Relaxed structures: Al2NP

One point defect at a time was put into strained Al2NP: P vacancy; O interstitial. The perfect cell has 36 atoms. Its lattice was held, and the atoms relaxed.

A neutral O interstitial in Al2NP (P3m1), under -2% of biaxial strain in the (0001) plane (on the ordered crystal's own axes), 36-atom cell, relaxed in PBEsol (VASP):
{"group": "R3m", "cell": {"a": 10.171, "c": 17.516}, "sites": [["Al", "3a", 0, 0, 0.1015], ["Al", "3a", 0, 0, 0.433], ["Al", "3a", 0, 0, 0.7495], ["Al", "9b", 0.2137, 0.4274, 0.6379], ["Al", "9b", 0.2184, 0.4368, 0.2904], ["Al", "9b", 0.2217, 0.4435, 0.963], ["Al", "18c", 0.0047, 0.3343, 0.4332], ["N", "9b", 0.2184, 0.4369, 0.7445], ["N", "9b", 0.2193, 0.4386, 0.3981], ["N", "9b", 0.2221, 0.4442, 0.0714], ["O", "3a", 0, 0, 0.8456], ["P", "3a", 0, 0, 0.2359], ["P", "3a", 0, 0, 0.5685], ["P", "3a", 0, 0, 0.9349], ["P", "18c", 0.0013, 0.3277, 0.8993]]}
